Crystal record: OsRh3B8 (Amm2)

This crystal was built from OsRu3B8 (Amm2; itself made from RuB2 by substitution) by replacing Ru by Rh.

The DFT code relaxed the cell in LDA, with the DFT code's soft PAW datasets, plane waves to 420 eV, Gaussian smearing of 0.1 eV. A copy was also relaxed with the machine-learned potential SevenNet-l3i5 and r2SCAN.

Computing times, on virtual CPUs of a shared Intel Xeon (Granite Rapids) server
Method | k-points | One run
LDA | 7×7×7 | 90 s on 1 CPU
r2SCAN | 7×7×7 | 61 s on 1 CPU
SevenNet-l3i5 | n/a | 1.3 s on 1 CPU
One run is the wall time to compute the 12-atom cell from scratch, at fixed geometry with those k-points, plus any analysis of its bands, orbitals and charges, which differs between methods.

The density of states is a broadened average over interpolated bands, and can be 20% or more from the value at the Fermi level itself.

Orthorhombic, Amm2 (No. 38), with a = 4.612 Å, b = 5.794 Å, c = 7.975 Å
B 4c (0.195, 0, 0.821), 8f (0.307, 0.249, 0.180), 4c (0.192, 0, 0.319)
Rh 2a (0, 0, 0.578), 4e (1/2, 0.250, 0.423)
Os 2a (0, 0, 0.076)

At 0 K, SevenNet-l3i5 finds no imaginary vibration at the zone centre.

Method | Formation energy (eV/atom) | Volume per atom (Å³) | Bulk modulus (GPa) | Density of states within 0.4 eV of E_F (states/eV per atom)
LDA | −0.148 | 8.88 | n/a | 0.41
SevenNet-l3i5 | −0.266 | 9.25 | 283 | n/a
r2SCAN | −0.137 | 9.19 | n/a | 0.39

It has no band gap in LDA, and the states at the Fermi level are mainly B p and Rh d.